Relaxed structures: Rb2PdN2O4Cl2

In Rb2PdN2O4Cl2, one O atom in 16 was replaced by F or S. All runs used one cell of 44 atoms, in which the atoms and the lattice relaxed.

Rb2PdN2O4Cl2 (Cmce), relaxed in HSE06:
{"group": "Cmce", "cell": {"a": 15.218, "b": 7.727, "c": 8.183}, "sites": [["Cl", "8f", 0, 0.2075, 0.2051], ["N", "8d", 0.1323, 0, 0], ["O", "16g", 0.1727, 0.1143, 0.9284], ["Pd", "4a", 0, 0, 0], ["Rb", "8d", 0.1365, 0, 0.5]]}

Rb2PdN2O4Cl2 (Cmce), relaxed in PBEsol:
{"group": "Cmce", "cell": {"a": 15.079, "b": 7.577, "c": 7.762}, "sites": [["Cl", "8f", 0, 0.2144, 0.2137], ["N", "8d", 0.133, 0, 0], ["O", "16g", 0.1743, 0.1113, 0.9146], ["Pd", "4a", 0, 0, 0], ["Rb", "8d", 0.1356, 0, 0.5]]}

S substituting for O in Rb2PdN2O4Cl2 (Cmce), 1 in 16, relaxed in HSE06:
44
Lattice="7.6251 -4.1146 0.0824 -0.0026 8.0558 8.016 0.1156 -8.1639 8.1213" pbc="T T T"
Pd 7.604 -4.128 0.113
O 2.615 -0.897 0.625
Cl 0.068 1.627 1.672
O 4.979 -0.982 3.5
Rb 2.062 -0.294 3.825
O 2.686 -5.182 3.865
N 5.565 0.008 3.922
Rb 5.572 -3.911 4.01
N 2.062 -4.162 4.122
O 4.925 1 4.245
O 2.67 -3.136 4.402
O 5.045 -7.79 5.152
Cl 7.49 -1.61 5.704
Cl 7.674 -9.849 5.913
Cl 0.124 -1.622 6.345
Cl 7.568 2.289 6.485
S 2.96 0.819 6.989
O 4.983 4.331 7.142
O 2.714 -7.35 7.492
O 5.077 -3.211 7.776
Rb 2.08 4.189 7.888
N 2.107 -8.203 8.124
Rb 5.667 -8.03 8.053
N 5.712 -4.197 8.138
Pd 0.113 -0.055 8.066
N 2.111 -0.037 8.112
Rb 2.193 -4.27 8.242
N 5.589 3.986 8.15
Rb 5.733 -0.433 8.41
O 5.108 -5.2 8.496
O 2.676 -0.655 8.996
O 4.966 3.696 9.163
Cl 0.107 1.474 9.824
Cl 0.128 -2.445 10.394
Cl 7.612 1.372 10.516
O 2.722 -4.479 11.156
O 5.038 -0.788 11.329
Pd 7.69 -8.169 12.145
N 2.084 -4.06 12.115
Rb 2.143 -0.022 12.148
N 5.655 -0.248 12.241
Pd 7.666 -0.223 12.218
Rb 5.61 -4.269 12.339
O 2.682 -3.627 13.094

S substituting for O in Rb2PdN2O4Cl2 (Cmce), 1 in 16, relaxed in PBEsol:
44
Lattice="7.5306 -3.9341 0.1148 0.0624 7.7559 7.7814 0.1359 -7.8351 7.8599" pbc="T T T"
O 2.583 -0.923 0.602
O 4.913 -0.997 3.55
Rb 2.017 -0.169 3.654
O 2.683 -5.055 3.845
N 5.521 0.029 3.886
N 2.05 -4.001 3.999
Rb 5.537 -3.834 3.994
O 2.665 -2.942 4.19
O 4.884 1.058 4.15
O 4.955 -7.457 5.073
Cl 7.511 -1.613 5.592
Cl 7.578 -9.541 5.79
Cl 0.189 -1.646 6.136
Cl 7.512 2.147 6.295
S 3.022 0.763 6.666
O 4.926 4.14 6.907
O 2.712 -6.945 7.313
O 5.071 -2.99 7.511
Rb 2.077 3.977 7.701
Pd 0.194 -0.032 7.816
N 2.091 -7.854 7.878
Rb 5.64 -7.766 7.896
Rb 2.179 -4.026 7.894
N 5.704 -3.982 7.909
N 2.176 -0.008 7.87
N 5.544 3.826 7.933
Pd 7.543 3.807 7.919
Rb 5.752 -0.28 8.147
O 5.085 -4.984 8.287
O 2.755 -0.536 8.822
O 4.92 3.533 8.962
Cl 0.209 1.549 9.529
Cl 7.659 -10.107 9.607
Cl 0.157 -2.257 10.027
Cl 7.559 1.451 10.229
O 2.766 -4.304 10.733
O 5.02 -0.791 11.007
N 2.132 -3.865 11.703
Pd 7.658 -7.812 11.803
Rb 2.152 -0.103 11.801
Rb 5.637 -3.981 11.893
N 5.639 -0.223 11.92
Pd 7.638 -0.184 11.89
O 2.745 -3.396 12.674

S substituting for O in Rb2PdN2O4Cl2 (Cmce), 1 in 16, relaxed in r2SCAN:
44
Lattice="7.5832 -3.9583 0.1237 0.0571 7.7754 7.7946 0.1491 -7.8765 7.8945" pbc="T T T"
O 2.574 -0.915 0.576
O 4.946 -1.021 3.585
Rb 2.046 -0.099 3.645
O 2.697 -5.06 3.912
N 5.556 0.01 3.887
N 2.068 -3.999 4.009
Rb 5.556 -3.894 4.054
O 2.681 -2.934 4.139
O 4.926 1.055 4.091
O 4.992 -7.435 5.062
Cl 7.566 -1.661 5.623
Cl 7.623 -9.578 5.829
Cl 0.199 -1.689 6.149
Cl 7.508 2.124 6.311
S 3.085 0.788 6.727
O 4.933 4.179 6.936
O 2.714 -6.968 7.353
O 5.141 -3.079 7.478
Rb 2.079 3.999 7.735
Pd 0.232 -0.059 7.837
N 2.094 -7.883 7.901
Rb 2.225 -4.033 7.938
N 2.233 -0.064 7.864
Pd 7.559 3.81 7.934
Rb 5.655 -7.822 7.962
N 5.776 -4.027 7.964
N 5.546 3.834 7.953
Rb 5.809 -0.338 8.185
O 5.159 -4.986 8.44
O 2.801 -0.694 8.757
O 4.925 3.519 8.973
Cl 7.688 -10.143 9.646
Cl 0.281 1.542 9.562
Cl 0.198 -2.285 10.068
Cl 7.594 1.467 10.253
O 2.792 -4.466 10.855
O 5.059 -0.855 11.08
N 2.16 -3.912 11.762
Pd 7.722 -7.88 11.862
Rb 5.673 -4.001 11.898
Pd 7.688 -0.189 11.927
Rb 2.182 -0.139 11.886
N 5.673 -0.232 11.958
O 2.77 -3.33 12.668

S substituting for O in Rb2PdN2O4Cl2 (Cmce), 1 in 16, relaxed in r2SCAN+D3(BJ):
44
Lattice="7.5394 -3.9027 0.1329 0.0754 7.6802 7.6868 0.1637 -7.7588 7.7643" pbc="T T T"
O 2.572 -0.912 0.57
O 4.918 -1.026 3.52
Rb 2.048 -0.051 3.565
N 5.528 0.003 3.828
O 2.7 -4.996 3.85
N 2.075 -3.933 3.945
Rb 5.53 -3.888 4.05
O 4.899 1.05 4.023
O 2.692 -2.872 4.081
O 4.961 -7.203 4.947
Cl 7.534 -1.666 5.577
Cl 7.578 -9.453 5.759
Cl 0.23 -1.673 6.049
Cl 7.452 2.07 6.211
S 3.11 0.791 6.597
O 4.898 4.163 6.857
O 2.718 -6.873 7.181
O 5.112 -3.014 7.374
Pd 0.255 -0.036 7.725
Rb 2.075 3.935 7.652
N 2.101 -7.777 7.75
Rb 2.233 -3.96 7.773
N 2.256 -0.027 7.757
Pd 7.523 3.758 7.829
Rb 5.625 -7.734 7.862
N 5.752 -3.959 7.861
N 5.513 3.785 7.86
Rb 5.787 -0.296 8.088
O 5.14 -4.921 8.337
O 2.824 -0.621 8.675
O 4.894 3.438 8.871
Cl 0.305 1.565 9.445
Cl 7.655 -9.978 9.509
Cl 0.232 -2.235 9.885
Cl 7.579 1.508 10.096
O 2.82 -4.429 10.682
O 5.04 -0.879 10.979
N 2.187 -3.862 11.58
Pd 7.707 -7.772 11.685
Rb 5.668 -3.915 11.7
Rb 2.192 -0.141 11.728
N 5.657 -0.18 11.795
Pd 7.671 -0.151 11.762
O 2.796 -3.267 12.478
